Computed properties of MgSi2O5 (Cmcm)

This crystal was modelled from MgTi2O5 (Cmcm) by replacing Ti by Si.

The geometry is from HSE06 (VASP, 520 eV cutoff) under symmetry constraints. Values from r2SCAN (VASP), the machine-learned potential MACE-MPA-0 and PBEsol (VASP) follow a separate relaxation.

Computing times, on virtual CPUs of a shared AMD EPYC server
Method | k-points | One run
HSE06 (VASP) | 5×5×2 | 57 min on 16 CPUs
PBEsol (VASP) | 8×8×3 | 2.2 min on 2 CPUs
r2SCAN (VASP) | 8×8×3 | 3 min on 4 CPUs
HSE06+BSE (VASP) | 7×7×2 | 19 min on 16 CPUs
MACE-MPA-0 | n/a | under 1 s on 1 CPU
One run is the wall time to compute the 16-atom cell from scratch, at fixed geometry with those k-points, plus any analysis of its bands, orbitals and charges, which differs between methods. Semilocal runs correct the energies, forces and stresses of HSE06 (VASP) for a coarse k-mesh, and a single run's time leaves them out. The time of a method with +BSE in its name includes its semilocal bands and screening, but not the run whose gap it borrows.

The HSE06 k-mesh is coarse, which can put its gap about 0.05 eV off.

data_MgSi2O5
_symmetry_space_group_name_H-M 'Cmcm'
_symmetry_Int_Tables_number 63
_cell_length_a 3.19
_cell_length_b 9.88
_cell_length_c 9.59
_cell_angle_alpha 90
_cell_angle_beta 90
_cell_angle_gamma 90
loop_
_atom_site_label
_atom_site_fract_x
_atom_site_fract_y
_atom_site_fract_z
O1 0 0.1753 0.25
O2 0 0.0579 0.6049
O3 0 0.6682 0.0623
Mg1 0 0.2002 0.75
Si1 0 0.1078 0.0751

Mg has 6 O at 1.98 to 2.22 Å; Si has 5 O at 1.66 to 1.80 Å.

At 0 K, MACE-MPA-0 finds no imaginary vibration in a supercell of 64 atoms.

Band gap (eV): HSE06 gives 6.29, r2SCAN gives 5.14, PBEsol gives 4.28
Formation energy (eV/atom): HSE06 gives −2.732, r2SCAN gives −2.855, MACE-MPA-0 gives −2.727, PBEsol gives −2.722
Volume per atom (Å³): HSE06 gives 9.45, r2SCAN gives 9.46, MACE-MPA-0 gives 9.82, PBEsol gives 9.49
Bulk modulus (GPa): MACE-MPA-0 gives 156
Harmonic-mean electron mass (m_e): r2SCAN gives 0.456, PBEsol gives 0.462
Harmonic-mean hole mass (m_e): r2SCAN gives 2.77, PBEsol gives 2.58

In HSE06 the gap is indirect; the conduction edge is mainly O s and Si s. Excitons were added by the Bethe-Salpeter equation (HSE06+BSE, in VASP), on r2SCAN bands moved rigidly to the gap of HSE06. In tests, such excitons' binding energies lay 10 to 90% above those of published calculations. The ions are held still. In a polar crystal their screening weakens the real binding, at times severalfold if it is well under 1 eV. The equation's k-mesh and limited bands can put its refractive index 5% off, or 10% near the absorption edge. HSE06's gap is often 1 to 3 eV too narrow in a wide-gap crystal, and about 1 eV in a thin film, which puts the excitons too low by as much, and an index up to 15% too high. In HSE06+BSE, the lowest direct exciton's binding energy is 0.94 eV, the lowest bright exciton's energy is 5.96 eV and the mean refractive index at 589 nm is 1.73. The binding energy counts from the smallest direct gap, and that exciton is bright.